Crystal record: Ge2Si2C (R3m)

The starting structure is that of Si (Fd-3m), with 2/5 of the Si replaced by Ge and 1/5 of the Si replaced by C in one ordered arrangement.

PBEsol: plane-wave DFT (VASP), gave the structure
PET-MAD-S 1.6: machine-learned potential, relaxed for itself
r2SCAN: meta-GGA DFT (VASP), at the PBEsol geometry

Computing times, on virtual CPUs of a shared server
Method | k-points | One run
PBEsol (VASP) | 10×10×10 | 3.5 min on 4 CPUs
r2SCAN (VASP) | 10×10×10 | 6.5 min on 4 CPUs
PET-MAD-S 1.6 | n/a | under 1 s on 1 CPU
One run is the wall time to compute the 10-atom cell from scratch, at fixed geometry with those k-points, plus any analysis of its bands, orbitals and charges, which differs between methods.

The density of states is a broadened average over interpolated bands, and can be 20% or more from the value at the Fermi level itself. The formation energy's elemental references include diamond-cubic C.

The crystal is trigonal (R3m). Its primitive cell in JSON:
{"lattice_angstrom": [[-1.7995, 3.1168, 0.0], [1.7995, 3.1168, 0.0], [-1.7995, -1.0389, -15.0971]], "species": ["C", "C", "Si", "Si", "Si", "Si", "Ge", "Ge", "Ge", "Ge"], "fractional": [[0.907, 0.186, 0.279], [0.3454, 0.3092, 0.9638], [0.949, 0.1021, 0.1531], [0.3032, 0.3936, 0.0904], [0.7418, 0.5165, 0.7747], [0.69, 0.6199, 0.9299], [0.5608, 0.8785, 0.3177], [0.1498, 0.7004, 0.5506], [0.5067, 0.9866, 0.4799], [0.0964, 0.8072, 0.7107]]}

Property | Method and value
Formation energy (eV/atom) | PBEsol gives 0.372, PET-MAD-S 1.6 gives 0.362
Bulk modulus (GPa) | PET-MAD-S 1.6 gives 98
Density of states within 0.4 eV of E_F (states/eV per atom) | PBEsol gives 0.16, r2SCAN gives 0.12

At 0 K, PET-MAD-S 1.6 finds no imaginary vibration in a supercell of 40 atoms. In PBEsol it is unstable against its elements.